Ga3Al5Sb3As5 (Cm)

This crystal was built from Ga3Al5Sb8 (Cm; itself made from AlSb by substitution) by replacing 62.5% of the Sb by As in an ordered pattern.

How was it computed?
The geometry is from r2SCAN (VASP, 450 eV cutoff) under symmetry constraints. Single-point runs followed with the hybrid HSE06 (VASP). Values from PBE (VASP) follow a separate relaxation.

Computing times, on virtual CPUs of a shared server
Method | k-points | One run
r2SCAN (VASP) | 4×4×4 | not given
r2SCAN (GPAW) | 4×4×4 | 9 min on 8 CPUs
PBE (VASP) | 4×4×4 | not given
TPSS (VASP) | 4×4×4 | not given
HSE06 (VASP) | 2×2×2 | not given
One run is the wall time to compute the 16-atom cell from scratch, at fixed geometry with those k-points, plus any analysis of its bands, orbitals and charges, which differs between methods.

Where are the atoms?
data_Ga3Al5Sb3As5
_symmetry_space_group_name_H-M 'Cm'
_symmetry_Int_Tables_number 8
_cell_length_a 14.369
_cell_length_b 8.287
_cell_length_c 7.181
_cell_angle_alpha 90
_cell_angle_beta 109.54
_cell_angle_gamma 90
loop_
_atom_site_label
_atom_site_fract_x
_atom_site_fract_y
_atom_site_fract_z
Al1 0.2554 0.2509 0.9893
Al2 0.2532 0 0.5149
Al3 0.4926 0 0.9894
Al4 0.7432 0 0.509
Ga1 0.0013 0.2596 0.4965
Ga2 0.9974 0 0.0153
As1 0.438 0.2461 0.125
As2 0.1871 0.2493 0.6242
Sb1 0.19 0 0.1287
As3 0.4371 0 0.6241
Sb2 0.6859 0 0.1217
Sb3 0.937 0 0.627

What is known of its stability?
At 0 K, the machine-learned potential PET-OMat-S+D3(BJ) finds no imaginary vibration at the zone centre. Its r2SCAN energy of mixing from Ga3Al5Sb8 and Ga3Al5As8 in the Cm structure is +39 meV/atom.

What does the calculation predict?
Property | r2SCAN | HSE06 | PBE
Band gap (eV) | 0.66 | 1.06 | 0.17
Formation energy (eV/atom) | −0.405 | n/a | −0.299
Volume per atom (Å³) | 25.18 | n/a | 26.00
Harmonic-mean electron mass (m_e) | 0.081 | n/a | n/a

In r2SCAN the gap is direct; the valence edge is mainly Sb p and As p; the conduction edge is mainly Ga s and As s.